Relaxed structures: ScTi3

In ScTi3, one Sc atom in 6 was replaced by Lu or Hf. All runs used one cell of 24 atoms, in which the atoms and the lattice relaxed.

ScTi3 (P63/mmc), relaxed in r2SCAN+SOC:
{"group": "P6_3/mmc", "cell": {"a": 6.076, "c": 4.716}, "sites": [["Sc", "2d", "1/3", "2/3", 0.75], ["Ti", "6h", 0.161, 0.3221, 0.25]]}

ScTi3 (P63/mmc), relaxed in HSE06:
{"group": "P6_3/mmc", "cell": {"a": 6.065, "c": 4.713}, "sites": [["Sc", "2d", "1/3", "2/3", 0.75], ["Ti", "6h", 0.1617, 0.3234, 0.25]]}

ScTi3 (P63/mmc), relaxed in HSEsol:
{"group": "P6_3/mmc", "cell": {"a": 6.012, "c": 4.663}, "sites": [["Sc", "2d", "1/3", "2/3", 0.75], ["Ti", "6h", 0.1617, 0.3233, 0.25]]}

Lu substituting for Sc in ScTi3 (P63/mmc), 1 in 6, relaxed in r2SCAN:
{"group": "R32", "cell": {"a": 10.559, "c": 14.169}, "sites": [["Lu", "3b", 0, 0, 0.5], ["Sc", "6c", 0, 0, 0.1684], ["Sc", "9d", 0, 0.3346, 0], ["Ti", "9d", 0, 0.8298, 0], ["Ti", "9e", 0, 0.5052, 0.5], ["Ti", "18f", 0.0005, 0.8248, 0.6675], ["Ti", "18f", 0.0028, 0.5079, 0.8329]]}

Lu substituting for Sc in ScTi3 (P63/mmc), 1 in 6, relaxed in PBEsol:
{"group": "R32", "cell": {"a": 10.418, "c": 14.019}, "sites": [["Lu", "3b", 0, 0, 0.5], ["Sc", "6c", 0, 0, 0.1684], ["Sc", "9d", 0, 0.3345, 0], ["Ti", "9d", 0, 0.8299, 0], ["Ti", "9e", 0, 0.5052, 0.5], ["Ti", "18f", 0.0004, 0.8245, 0.6675], ["Ti", "18f", 0.003, 0.508, 0.8329]]}

Lu substituting for Sc in ScTi3 (P63/mmc), 1 in 6, relaxed in r2SCAN+SOC:
{"group": "R32", "cell": {"a": 10.555, "c": 14.171}, "sites": [["Lu", "3a", 0, 0, 0], ["Sc", "6c", 0, 0, 0.3318], ["Sc", "9e", 0, 0.3344, 0.5], ["Ti", "9d", 0, 0.5051, 0], ["Ti", "9e", 0, 0.8295, 0.5], ["Ti", "18f", 0.0003, 0.8251, 0.1674], ["Ti", "18f", 0.0026, 0.5076, 0.333]]}

Lu substituting for Sc in ScTi3 (P63/mmc), 1 in 6, relaxed in HSE06:
{"group": "R32", "cell": {"a": 10.547, "c": 14.166}, "sites": [["Lu", "3b", 0, 0, 0.5], ["Sc", "6c", 0, 0, 0.1685], ["Sc", "9d", 0, 0.3345, 0], ["Ti", "9d", 0, 0.8302, 0], ["Ti", "9e", 0, 0.5043, 0.5], ["Ti", "18f", 0.0005, 0.8248, 0.6676], ["Ti", "18f", 0.0031, 0.5071, 0.8329]]}

Lu substituting for Sc in ScTi3 (P63/mmc), 1 in 6, relaxed in HSEsol:
{"group": "R32", "cell": {"a": 10.455, "c": 14.012}, "sites": [["Lu", "3a", 0, 0, 0], ["Sc", "6c", 0, 0, 0.3315], ["Sc", "9e", 0, 0.3345, 0.5], ["Ti", "9d", 0, 0.5044, 0], ["Ti", "9e", 0, 0.8302, 0.5], ["Ti", "18f", 0.0005, 0.8248, 0.1675], ["Ti", "18f", 0.0031, 0.5071, 0.3329]]}

Hf substituting for Sc in ScTi3 (P63/mmc), 1 in 6, relaxed in r2SCAN:
{"group": "R32", "cell": {"a": 10.516, "c": 14.138}, "sites": [["Hf", "3b", 0, 0, 0.5], ["Sc", "6c", 0, 0, 0.1638], ["Sc", "9d", 0, 0.3325, 0], ["Ti", "9d", 0, 0.8251, 0], ["Ti", "9e", 0, 0.506, 0.5], ["Ti", "18f", 0.0002, 0.8295, 0.6666], ["Ti", "18f", 0.0014, 0.5073, 0.1662]]}

Hf substituting for Sc in ScTi3 (P63/mmc), 1 in 6, relaxed in PBEsol:
{"group": "R32", "cell": {"a": 10.376, "c": 13.993}, "sites": [["Hf", "3b", 0, 0, 0.5], ["Sc", "6c", 0, 0, 0.1636], ["Sc", "9d", 0, 0.3322, 0], ["Ti", "9d", 0, 0.8246, 0], ["Ti", "9e", 0, 0.5059, 0.5], ["Ti", "18f", 0.0002, 0.83, 0.6668], ["Ti", "18f", 0.0017, 0.5075, 0.1661]]}

Hf substituting for Sc in ScTi3 (P63/mmc), 1 in 6, relaxed in r2SCAN+SOC:
{"group": "R32", "cell": {"a": 10.513, "c": 14.138}, "sites": [["Hf", "3b", 0, 0, 0.5], ["Sc", "6c", 0, 0, 0.1636], ["Sc", "9d", 0, 0.3322, 0], ["Ti", "9d", 0, 0.8249, 0], ["Ti", "9e", 0, 0.5058, 0.5], ["Ti", "18f", 0.0001, 0.8299, 0.6667], ["Ti", "18f", 0.0017, 0.5074, 0.1662]]}

Hf substituting for Sc in ScTi3 (P63/mmc), 1 in 6, relaxed in HSE06:
{"group": "R32", "cell": {"a": 10.503, "c": 14.118}, "sites": [["Hf", "3a", 0, 0, 0], ["Sc", "6c", 0, 0, 0.3356], ["Sc", "9e", 0, 0.3326, 0.5], ["Ti", "9d", 0, 0.5052, 0], ["Ti", "9e", 0, 0.8261, 0.5], ["Ti", "18f", 0.0001, 0.8293, 0.1666], ["Ti", "18f", 0.0008, 0.5066, 0.6664]]}

Hf substituting for Sc in ScTi3 (P63/mmc), 1 in 6, relaxed in HSEsol:
{"group": "R32", "cell": {"a": 10.409, "c": 13.977}, "sites": [["Hf", "3a", 0, 0, 0], ["Sc", "6c", 0, 0, 0.3356], ["Sc", "9e", 0, 0.3327, 0.5], ["Ti", "9d", 0, 0.5054, 0], ["Ti", "9e", 0, 0.8261, 0.5], ["Ti", "18f", 0.0002, 0.8292, 0.1667], ["Ti", "18f", 0.0008, 0.5066, 0.6664]]}
